HfV3CN3 (Amm2)

This crystal was modelled from HfNb3CN3 (Amm2; itself made from NbN by substitution) by replacing Nb by V.

r2SCAN: meta-GGA DFT (our DFT code), gave the structure
HSE06: hybrid DFT (our DFT code), at the r2SCAN geometry
PBEsol: plane-wave DFT (our DFT code), relaxed for itself
SevenNet-l3i5: machine-learned potential, relaxed for itself

Computing times, on virtual CPUs of a shared AMD EPYC server
Method | k-points | One run
r2SCAN (our DFT code) | 12×7×7 | 76 s on 1 CPU
r2SCAN (VASP) | 12×7×7 | not given
PBEsol (our DFT code) | 12×7×7 | 52 s on 1 CPU
r2SCAN+SOC (our DFT code) | 12×7×7 | 2.6 min on 1 CPU
TM (VASP) | 12×7×7 | not given
HSE06 (our DFT code) | 10×6×6 | 75 s on 4 CPUs
HISS (our DFT code) | 10×6×6 | 1.7 min on 4 CPUs
SevenNet-l3i5 | n/a | under 1 s on 1 CPU
PBEsol+DMFT (w2dynamics) | 14×8×8 | not given
One run is the wall time to compute the 8-atom cell from scratch, at fixed geometry with those k-points, plus any analysis of its bands, orbitals and charges, which differs between methods. DMFT's k-points and times are for primitive cells, which can have fewer atoms, and one run covers its bands and all the iterations of its loop.

The formation energy's elemental references include diamond-cubic C. HSE06 tends to make a metal's bands too wide and its moments too large, so a GGA is often nearer to measurement. The density of states is a broadened average over interpolated bands, and can be 20% or more from the value at the Fermi level itself. A review of the runs doubts the density of states from HISS (our DFT code), as the run may have ended in a false, metastable or unconverged electronic or spin state.

The crystal is orthorhombic (Amm2). Its primitive cell in POSCAR format:
HfV3CN3
1.0
3.007 0 0
0 2.985 4.2631
0 -2.985 4.2631
C N V Hf
1 3 3 1
Direct
0.5 0.9976 0.9976
0 0.5094 0.9856
0.5 0.506 0.506
0 0.9856 0.5094
0 0.7664 0.2198
0.5 0.7612 0.7612
0 0.2198 0.7664
0.5 0.2541 0.2541

Property | r2SCAN | HSE06 | PBEsol | SevenNet-l3i5
Formation energy (eV/atom) | −1.175 | n/a | −1.146 | −1.054
Volume per atom (Å³) | 9.57 | n/a | 9.36 | 9.58
Bulk modulus (GPa) | n/a | n/a | 298 | 265
Density of states at E_F (states/eV per atom) | 0.52 | 0.34 | 0.55 | n/a
Shear modulus (GPa) | n/a | n/a | 182 | 88
Debye temperature from elasticity (K) | n/a | n/a | 724 | 511

It has no band gap in r2SCAN, and the states at the Fermi level are mainly V d. It has none in HSE06 or HISS either. Dynamical mean-field theory (PBEsol+DMFT in w2dynamics; U = 5.8 eV and J = 0.64 eV on V d; a static U of 6 eV on N p) describes the paramagnet at 600 K. Such results depend on U and J, and some true Mott insulators stay metals. The paramagnet is a Fermi liquid. It has a mass enhancement of 1.4 and no large unscreened d moment.

At 0 K, PBEsol finds an imaginary vibration in a supercell of 128 atoms, which may only come from too few k-points.